MgCd2Hg3S6 (Cm)

MgCd2Hg3S6 was derived from CdHgS2 (R3m; itself made from CdS by substitution) by replacing 33.3% of the Cd by Mg in an ordered pattern.

The geometry is from r2SCAN (our DFT code, 500 eV cutoff) under symmetry constraints. Single-point runs followed with the hybrid HSE06@PBE (GPAW). Values from PBEsol (our DFT code) follow a separate relaxation.

Computing times, on virtual CPUs of a shared Intel Xeon (Granite Rapids) server
Method | k-points | One run
r2SCAN (our DFT code) | 4×4×4 | 4.9 min on 1 CPU
r2SCAN (VASP) | 4×4×4 | not given
PBEsol (our DFT code) | 4×4×4 | 2.5 min on 1 CPU
SCAN (VASP) | 4×4×4 | not given
HSE06@PBE (GPAW) | 2×2×2 | not given
One run is the wall time to compute the 12-atom cell from scratch, at fixed geometry with those k-points, plus any analysis of its bands, orbitals and charges, which differs between methods.

Spin-orbit coupling is left out of the properties listed below, though the crystal holds Hg. The formation energy's elemental references include the S8 molecule.

The crystal is monoclinic (Cm). Its primitive cell in POSCAR format:
MgCd2Hg3S6
1.0
2.0757 -1.1984 -6.7515
-6.23 -3.5975 -0.0005
0.0005 7.1941 -0.0005
S Mg Cd Hg
6 1 2 3
Direct
0.6184 0.5388 0.2151
0.6179 0.8642 0.8642
0.6184 0.2151 0.5388
0.1262 0.7087 0.0436
0.1262 0.0436 0.7087
0.1385 0.3781 0.3781
0.5031 0.5012 0.5012
0.5035 0.834 0.168
0.5035 0.168 0.834
0.9981 0.6634 0.3342
0.998 0.0007 0.0007
0.9981 0.3342 0.6634

Band gap (eV): r2SCAN gives 0.76, HSE06@PBE gives 1.32, PBEsol gives 0.35
Formation energy (eV/atom): r2SCAN gives −0.662, PBEsol gives −0.547
Volume per atom (Å³): r2SCAN gives 25.22, PBEsol gives 24.64
Bulk modulus (GPa): PBEsol gives 60
Harmonic-mean electron mass (m_e): r2SCAN gives 0.097, PBEsol gives 0.053
Harmonic-mean hole mass (m_e): r2SCAN gives 0.25, PBEsol gives 0.15

In r2SCAN the gap is direct in this ordered cell; the valence edge is mainly S p; the conduction edge is mainly Hg s and S s.

At 0 K, r2SCAN finds no imaginary vibration at the zone centre.